Relaxed structures: Sc2PdGa3

Films of Sc2PdGa3 with (10-10) faces were cut to different thicknesses. Each has the bulk's composition, and bare surfaces. Indices refer to the conventional cell of the ordered crystal (P63/mmc). The in-plane lattice was held at the bulk's, and all atoms relaxed.

Sc2PdGa3 (P63/mmc), relaxed in PBEsol:
{"group": "P6_3/mmc", "cell": {"a": 5.264, "c": 8.325}, "sites": [["Ga", "6h", 0.1704, 0.3409, 0.75], ["Pd", "2a", 0, 0, 0], ["Sc", "4f", "1/3", "2/3", 0.065]]}

The (10-10) surface of Sc2PdGa3 (P63/mmc), 4.6 Å film, relaxed in r2SCAN:
12
Lattice="5.2917 0 0 0 8.3959 0 0 0 16.1081" pbc="T T F"
Ga 2.646 2.099 6.29
Sc 0 0.462 6.549
Sc 0 3.736 6.549
Ga 1.279 6.297 7.375
Ga 4.013 6.297 7.375
Pd 2.646 0 8.054
Pd 2.646 4.198 8.054
Ga 1.279 2.099 8.733
Ga 4.013 2.099 8.733
Sc 0 4.66 9.56
Sc 0 7.934 9.56
Ga 2.646 6.297 9.818

The (10-10) surface of Sc2PdGa3 (P63/mmc), 4.6 Å film, relaxed in PBEsol:
12
Lattice="5.264 0 0 0 8.325 0 0 0 16.1081" pbc="T T F"
Ga 2.632 2.081 6.314
Sc 0 0.461 6.574
Sc 0 3.702 6.574
Ga 1.274 6.244 7.352
Ga 3.99 6.244 7.352
Pd 2.632 0 8.054
Pd 2.632 4.162 8.054
Ga 1.274 2.081 8.756
Ga 3.99 2.081 8.756
Sc 0 4.623 9.534
Sc 0 7.864 9.534
Ga 2.632 6.244 9.795

The (10-10) surface of Sc2PdGa3 (P63/mmc), 9.1 Å film, relaxed in r2SCAN:
24
Lattice="5.2917 0 0 0 8.3959 0 0 0 20.6668" pbc="T T F"
Ga 2.646 2.099 6.319
Sc 0 0.49 6.588
Sc 0 3.708 6.588
Ga 1.25 6.297 7.275
Ga 4.042 6.297 7.275
Pd 2.646 4.25 8.071
Pd 2.646 8.344 8.071
Ga 1.308 2.099 8.726
Ga 3.984 2.099 8.726
Sc 0 4.703 9.626
Sc 0 7.891 9.626
Ga 2.646 6.297 9.674
Sc 2.646 0.505 11.041
Ga 0 2.099 10.993
Sc 2.646 3.693 11.041
Ga 1.338 6.297 11.941
Ga 3.954 6.297 11.941
Pd 0 0.052 12.596
Pd 0 4.146 12.596
Ga 1.396 2.099 13.392
Ga 3.896 2.099 13.392
Sc 2.646 4.688 14.079
Sc 2.646 7.906 14.079
Ga 0 6.297 14.347

The (10-10) surface of Sc2PdGa3 (P63/mmc), 9.1 Å film, relaxed in PBEsol:
24
Lattice="5.264 0 0 0 8.325 0 0 0 20.6668" pbc="T T F"
Ga 2.632 2.081 6.344
Sc 0 0.499 6.64
Sc 0 3.664 6.64
Ga 1.247 6.244 7.278
Ga 4.017 6.244 7.278
Pd 2.632 4.211 8.058
Pd 2.632 8.276 8.058
Ga 1.301 2.081 8.752
Ga 3.963 2.081 8.752
Sc 0 4.68 9.653
Ga 2.632 6.244 9.659
Sc 0 7.807 9.653
Sc 2.632 0.518 11.014
Ga 0 2.081 11.007
Sc 2.632 3.645 11.014
Ga 1.331 6.244 11.914
Ga 3.933 6.244 11.914
Pd 0 0.049 12.608
Pd 0 4.114 12.608
Ga 1.385 2.081 13.389
Ga 3.879 2.081 13.389
Sc 2.632 4.661 14.027
Sc 2.632 7.826 14.027
Ga 0 6.244 14.323

The (10-10) surface of Sc2PdGa3 (P63/mmc), 13.7 Å film, relaxed in r2SCAN:
36
Lattice="5.2917 0 0 0 8.3959 0 0 0 25.2254" pbc="T T F"
Ga 2.646 2.099 6.3
Sc 0 0.503 6.58
Sc 0 3.695 6.58
Ga 1.249 6.297 7.271
Ga 4.043 6.297 7.271
Pd 2.646 4.239 8.042
Pd 2.646 8.354 8.042
Ga 1.315 2.099 8.728
Ga 3.976 2.099 8.728
Sc 0 4.714 9.598
Ga 2.646 6.297 9.626
Sc 0 7.88 9.598
Ga 0 2.099 11.032
Sc 2.646 0.541 11.072
Sc 2.646 3.657 11.072
Ga 1.356 6.297 11.852
Ga 3.936 6.297 11.852
Pd 0 0 12.613
Pd 0 4.198 12.613
Ga 1.356 2.099 13.374
Ga 3.936 2.099 13.374
Sc 2.646 4.739 14.154
Ga 0 6.297 14.194
Sc 2.646 7.855 14.154
Sc 0 0.516 15.628
Ga 2.646 2.099 15.599
Sc 0 3.682 15.628
Ga 1.315 6.297 16.498
Ga 3.976 6.297 16.498
Pd 2.646 0.041 17.183
Pd 2.646 4.157 17.183
Ga 1.249 2.099 17.955
Ga 4.043 2.099 17.955
Sc 0 4.701 18.646
Sc 0 7.893 18.646
Ga 2.646 6.297 18.925

The (10-10) surface of Sc2PdGa3 (P63/mmc), 13.7 Å film, relaxed in PBEsol:
36
Lattice="5.264 0 0 0 8.325 0 0 0 25.2254" pbc="T T F"
Ga 2.632 2.081 6.336
Sc 0 0.508 6.63
Sc 0 3.655 6.63
Ga 1.248 6.244 7.282
Ga 4.016 6.244 7.282
Pd 2.632 4.202 8.057
Pd 2.632 8.285 8.057
Ga 1.308 2.081 8.76
Ga 3.956 2.081 8.76
Sc 0 4.678 9.622
Ga 2.632 6.244 9.634
Sc 0 7.809 9.622
Ga 0 2.081 11.043
Sc 2.632 0.539 11.08
Sc 2.632 3.623 11.08
Ga 1.35 6.244 11.85
Ga 3.914 6.244 11.85
Pd 0 0 12.613
Pd 0 4.162 12.613
Ga 1.35 2.081 13.375
Ga 3.914 2.081 13.375
Sc 2.632 4.702 14.145
Sc 2.632 7.786 14.145
Ga 0 6.244 14.182
Sc 0 0.515 15.604
Ga 2.632 2.081 15.591
Sc 0 3.647 15.604
Ga 1.308 6.244 16.466
Ga 3.956 6.244 16.466
Pd 2.632 0.04 17.168
Pd 2.632 4.123 17.168
Ga 1.248 2.081 17.943
Ga 4.016 2.081 17.943
Sc 0 4.67 18.596
Sc 0 7.817 18.596
Ga 2.632 6.244 18.889
